Monoclinic W2O3IBr3 from first principles

W2O3IBr3 was derived from W2O3I4 (C2/m) by replacing 75% of the I by Br in an ordered pattern.

How was it computed?
VASP relaxed the cell in r2SCAN+rVV10, with PBE PAW potentials (O, Br, I, W_sv), a 520 eV cutoff, Gaussian smearing of 0.02 eV.

Computing times, on virtual CPUs of a shared Intel Xeon server
Method | k-points | One run
r2SCAN+rVV10 (VASP) | 3×3×3 | 5.5 min on 8 CPUs
TM (VASP) | 3×3×3 | 9.3 min on 2 CPUs
HSE06 (VASP) | 2×2×2 | 8.3 min on 16 CPUs
One run is the wall time to compute the 18-atom cell from scratch, at fixed geometry with those k-points, plus any analysis of its bands, orbitals and charges, which differs between methods.

The formation energy's elemental references include the Br2 molecule and the I2 molecule.

What does the calculation predict?
Formation energy (eV/atom): r2SCAN+rVV10 gives −1.467
Volume per atom (Å³): r2SCAN+rVV10 gives 23.49

It has no band gap in r2SCAN+rVV10. The hybrid PBEsol0 in the program VASP has no result, as it ends with partly filled bands, in which exact exchange at long range can trap a run.

What is known of its stability?
Its r2SCAN+rVV10 energy of mixing from W2O3I4 and W2O3Br4 in the C2/m structure is −11 meV/atom.

Where are the atoms?
The crystal is monoclinic (Cm). Its primitive cell in POSCAR format:
W2O3IBr3
1.0
7.5117 -3.7042 -0.1889
7.5117 3.7042 -0.1889
-4.6362 0 7.7136
O I Br W
6 2 6 4
Direct
0.2676 0.2676 0.9979
0.7319 0.7319 0.0006
0.9091 0.3373 0.9998
0.0914 0.6633 0.0015
0.6633 0.0914 0.0015
0.3373 0.9091 0.9998
0.0958 0.0958 0.2954
0.4207 0.4207 0.7534
0.9141 0.9141 0.7343
0.5676 0.5676 0.2101
0.8895 0.3994 0.6723
0.1066 0.6051 0.33
0.6051 0.1066 0.33
0.3994 0.8895 0.6723
0.0005 0.5007 0.0018
0.5007 0.0005 0.0018
0.7937 0.2057 0.9988
0.2057 0.7937 0.9988